Relaxed structures: BaZnPb2

A uniaxial stress strained BaZnPb2 along [110]. Positive strain is tensile. The atoms and the rest of the lattice relaxed, so that the only stress is the imposed one.

BaZnPb2 (I4/mmm), unstable to distortion according to a learned potential, relaxed in r2SCAN (VASP):
{"group": "I4/mmm", "cell": {"a": 5.195, "c": 17.823}, "sites": [["Ba", "4e", 0, 0, 0.1379], ["Pb", "4c", 0, 0.5, 0], ["Pb", "4e", 0, 0, 0.3522], ["Zn", "4d", 0, 0.5, 0.25]]}

BaZnPb2 (I4/mmm), unstable to distortion according to a learned potential, relaxed in SOGGA11 (VASP):
{"group": "I4/mmm", "cell": {"a": 5.216, "c": 17.945}, "sites": [["Ba", "4e", 0, 0, 0.1361], ["Pb", "4c", 0, 0.5, 0], ["Pb", "4e", 0, 0, 0.3547], ["Zn", "4d", 0, 0.5, 0.25]]}

BaZnPb2 (I4/mmm), +0.5% uniaxial strain along [110], relaxed in r2SCAN (VASP):
{"group": "Fmmm", "cell": {"a": 7.342, "b": 7.384, "c": 17.78}, "sites": [["Ba", "8i", 0, 0, 0.1379], ["Pb", "8e", 0.25, 0.25, 0], ["Pb", "8i", 0, 0, 0.3524], ["Zn", "8f", 0.25, 0.25, 0.25]]}

BaZnPb2 (I4/mmm), +0.5% uniaxial strain along [110], relaxed in PBEsol (VASP):
{"group": "Fmmm", "cell": {"a": 7.237, "b": 7.28, "c": 17.414}, "sites": [["Ba", "8i", 0, 0, 0.1386], ["Pb", "8e", 0.25, 0.25, 0], ["Pb", "8i", 0, 0, 0.3548], ["Zn", "8f", 0.25, 0.25, 0.25]]}

BaZnPb2 (I4/mmm), +0.5% uniaxial strain along [110], relaxed in SOGGA11 (VASP):
{"group": "Fmmm", "cell": {"a": 7.37, "b": 7.413, "c": 17.903}, "sites": [["Ba", "8i", 0, 0, 0.1362], ["Pb", "8e", 0.25, 0.25, 0], ["Pb", "8i", 0, 0, 0.3547], ["Zn", "8f", 0.25, 0.25, 0.25]]}

BaZnPb2 (I4/mmm), +1% uniaxial strain along [110], relaxed in r2SCAN (VASP):
{"group": "Fmmm", "cell": {"a": 7.336, "b": 7.421, "c": 17.74}, "sites": [["Ba", "8i", 0, 0, 0.138], ["Pb", "8e", 0.25, 0.25, 0], ["Pb", "8i", 0, 0, 0.3526], ["Zn", "8f", 0.25, 0.25, 0.25]]}

BaZnPb2 (I4/mmm), +1% uniaxial strain along [110], relaxed in PBEsol (VASP):
{"group": "Fmmm", "cell": {"a": 7.231, "b": 7.316, "c": 17.376}, "sites": [["Ba", "8i", 0, 0, 0.1387], ["Pb", "8e", 0.25, 0.25, 0], ["Pb", "8i", 0, 0, 0.3549], ["Zn", "8f", 0.25, 0.25, 0.25]]}

BaZnPb2 (I4/mmm), +1% uniaxial strain along [110], relaxed in SOGGA11 (VASP):
{"group": "Fmmm", "cell": {"a": 7.363, "b": 7.45, "c": 17.863}, "sites": [["Ba", "8i", 0, 0, 0.1363], ["Pb", "8e", 0.25, 0.25, 0], ["Pb", "8i", 0, 0, 0.3548], ["Zn", "8f", 0.25, 0.25, 0.25]]}

BaZnPb2 (I4/mmm), +1.5% uniaxial strain along [110], relaxed in r2SCAN (VASP):
{"group": "Fmmm", "cell": {"a": 7.329, "b": 7.457, "c": 17.702}, "sites": [["Ba", "8i", 0, 0, 0.1381], ["Pb", "8e", 0.25, 0.25, 0], ["Pb", "8i", 0, 0, 0.3528], ["Zn", "8f", 0.25, 0.25, 0.25]]}

BaZnPb2 (I4/mmm), +1.5% uniaxial strain along [110], relaxed in PBEsol (VASP):
{"group": "Fmmm", "cell": {"a": 7.226, "b": 7.352, "c": 17.335}, "sites": [["Ba", "8i", 0, 0, 0.1388], ["Pb", "8e", 0.25, 0.25, 0], ["Pb", "8i", 0, 0, 0.3551], ["Zn", "8f", 0.25, 0.25, 0.25]]}

BaZnPb2 (I4/mmm), +1.5% uniaxial strain along [110], relaxed in SOGGA11 (VASP):
{"group": "Fmmm", "cell": {"a": 7.358, "b": 7.487, "c": 17.821}, "sites": [["Ba", "8i", 0, 0, 0.1364], ["Pb", "8e", 0.25, 0.25, 0], ["Pb", "8i", 0, 0, 0.3549], ["Zn", "8f", 0.25, 0.25, 0.25]]}

BaZnPb2 (I4/mmm), +1.5% uniaxial strain along [110], other dimensions held, relaxed in r2SCAN (VASP):
{"group": "Fmmm", "cell": {"a": 7.347, "b": 7.457, "c": 17.821}, "sites": [["Ba", "8i", 0, 0, 0.138], ["Pb", "8e", 0.25, 0.25, 0], ["Pb", "8i", 0, 0, 0.3526], ["Zn", "8f", 0.25, 0.25, 0.25]]}

BaZnPb2 (I4/mmm), +1.5% uniaxial strain along [110], other dimensions held, relaxed in PBEsol (VASP):
{"group": "Fmmm", "cell": {"a": 7.244, "b": 7.352, "c": 17.456}, "sites": [["Ba", "8i", 0, 0, 0.1387], ["Pb", "8e", 0.25, 0.25, 0], ["Pb", "8i", 0, 0, 0.3549], ["Zn", "8f", 0.25, 0.25, 0.25]]}

BaZnPb2 (I4/mmm), +1.5% uniaxial strain along [110], other dimensions held, relaxed in SOGGA11 (VASP):
{"group": "Fmmm", "cell": {"a": 7.377, "b": 7.487, "c": 17.945}, "sites": [["Ba", "8i", 0, 0, 0.1363], ["Pb", "8e", 0.25, 0.25, 0], ["Pb", "8i", 0, 0, 0.3547], ["Zn", "8f", 0.25, 0.25, 0.25]]}
